Relaxed structures: Ag2PdO2

The amount of N in Ag2PdO2 was varied, by putting it in place of one O atom in cells of 35, 20 and 10 atoms. In each cell the atoms and the lattice relaxed.

N substituting for O in Ag2PdO2 (Immm), 7.14% N, relaxed in r2SCAN (VASP):
35
Lattice="0 6.0339 4.531 -4.9689 1.5115 -6.8008 -4.9689 -1.5115 6.8008" pbc="T T T"
O -6.324 3.014 -2.277
O -3.561 3.023 -2.296
Pd -4.945 4.528 -2.269
Pd -4.938 1.513 -2.249
O -8.531 1.512 -0.114
Ag -6.373 0.004 0.014
O -1.361 1.492 -0.037
Ag -3.554 3.027 -0.002
Ag -6.39 3.05 -0.002
Ag -6.408 6.07 0.017
Ag -3.519 0.003 0.097
Ag -3.563 6.03 0.051
Ag -8.532 1.514 2.212
Ag -1.439 1.474 2.247
O -6.442 -0.001 2.267
N -3.691 -0.001 2.267
Pd -4.988 1.493 2.265
O -3.587 3.011 2.283
O -6.379 3.076 2.254
Ag -8.522 4.517 2.266
Pd -4.959 4.533 2.291
Ag -1.421 4.494 2.265
O -6.33 6.052 2.301
O -3.562 6.032 2.377
Ag -3.519 -0.004 4.437
Ag -6.373 -0.006 4.519
Ag -6.406 3.016 4.532
Ag -3.555 3.016 4.532
O -1.355 4.53 4.54
Pd -9.907 6.031 4.512
O -8.53 4.521 4.56
Pd -4.959 1.499 6.773
O -6.379 2.956 6.811
O -3.587 3.021 6.782
Pd -4.988 4.539 6.799

N substituting for O in Ag2PdO2 (Immm), 7.14% N, relaxed in PBEsol (VASP):
35
Lattice="0 5.9623 4.4739 -4.9463 1.4941 -6.7158 -4.9463 -1.4941 6.7158" pbc="T T T"
O -6.288 2.982 -2.257
O -3.519 2.985 -2.273
Pd -4.903 1.496 -2.218
Pd -4.905 4.474 -2.24
O -8.477 1.498 -0.137
Ag -6.316 0.006 0.017
O -1.354 1.468 -0.045
Ag -6.337 3.018 -0.011
Ag -3.559 3.002 -0.002
Ag -6.375 6.005 0.022
Ag -3.515 0.006 0.111
Ag -3.582 5.964 0.06
O -6.445 -0.001 2.238
N -3.69 -0.001 2.238
Ag -1.429 1.449 2.213
Ag -8.528 1.49 2.175
Pd -4.984 1.48 2.237
O -6.37 3.052 2.214
Ag -1.391 4.437 2.246
Ag -8.506 4.453 2.237
O -3.571 2.97 2.257
Pd -4.936 4.481 2.264
O -6.301 5.986 2.279
O -3.53 5.956 2.371
Ag -3.515 -0.008 4.366
Ag -6.316 -0.008 4.46
Ag -6.348 2.98 4.475
Ag -3.56 2.98 4.475
O -8.465 4.47 4.508
O -1.341 4.473 4.491
Pd -9.849 5.958 4.453
Pd -4.936 1.479 6.686
O -6.37 2.909 6.737
O -3.571 2.991 6.694
Pd -4.984 4.481 6.714

N substituting for O in Ag2PdO2 (Immm), 12.5% N, relaxed in r2SCAN (VASP):
20
Lattice="0 3.02 -4.511 0 -3.02 -4.511 -9.9628 3.02 0" pbc="T T T"
N -3.658 0 -6.767
Ag -8.528 1.513 -6.767
Pd -4.965 1.49 -6.767
Ag -1.451 1.479 -6.767
O -6.398 3.02 -6.767
Ag -3.548 0 -4.559
O -1.365 -1.51 -4.511
Pd -9.949 0 -4.511
Ag -6.397 0 -4.495
O -8.572 1.51 -4.511
O -1.365 1.51 -4.511
Pd -9.949 3.02 -4.511
Ag -6.397 3.02 -4.527
Ag -3.548 3.02 -4.463
O -8.572 4.53 -4.511
O -3.571 0 -2.256
Ag -8.528 1.507 -2.256
Pd -4.965 1.53 -2.256
Ag -1.451 1.541 -2.256
O -6.411 3.02 -2.256

N substituting for O in Ag2PdO2 (Immm), 12.5% N, relaxed in PBEsol (VASP):
20
Lattice="0 2.9856 -4.4541 0 -2.9856 -4.4541 -9.9084 2.9856 0" pbc="T T T"
N -3.635 0 -6.681
Ag -8.512 1.495 -6.681
Pd -4.942 1.476 -6.681
Ag -1.43 1.455 -6.681
O -6.379 2.986 -6.681
O -1.361 -1.493 -4.454
Pd -9.89 0 -4.454
Ag -3.543 0 -4.507
O -8.511 1.493 -4.454
O -1.361 1.493 -4.454
Pd -9.89 2.986 -4.455
Ag -6.331 2.986 -4.469
O -8.511 4.478 -4.454
Ag -6.331 0 -4.44
Ag -3.543 2.986 -4.402
O -3.544 0 -2.227
Ag -8.512 1.491 -2.227
Pd -4.942 1.51 -2.227
Ag -1.43 1.53 -2.227
O -6.395 2.986 -2.227

N substituting for O in Ag2PdO2 (Immm), 25% N, relaxed in r2SCAN (VASP):
10
Lattice="0 -3.0273 4.4802 0 -3.0173 -4.4734 4.9688 1.5086 2.2367" pbc="T T T"
Ag 1.439 -1.509 -2.189
O 1.42 -4.533 0.005
Pd 0.029 -3.004 0.009
Ag 3.536 -2.991 0.017
N 1.333 -1.511 0.002
Pd 0.029 -0.019 -0.006
Ag 3.536 -0.031 -0.013
O 3.56 -3.025 2.242
Ag 1.439 -1.514 2.192
O 3.553 -0.003 2.238

N substituting for O in Ag2PdO2 (Immm), 25% N, relaxed in PBEsol (VASP):
10
Lattice="0 -2.9864 4.4235 0 -2.9844 -4.4221 4.9396 1.4922 2.211" pbc="T T T"
Ag 1.408 -1.493 -2.16
O 1.425 -4.478 0.001
Pd 0.031 -2.969 0.008
Ag 3.535 -2.947 0.012
N 1.336 -1.493 0
Pd 0.031 -0.016 -0.007
Ag 3.535 -0.038 -0.012
O 3.529 -2.986 2.212
Ag 1.408 -1.492 2.161
O 3.52 -0.001 2.211
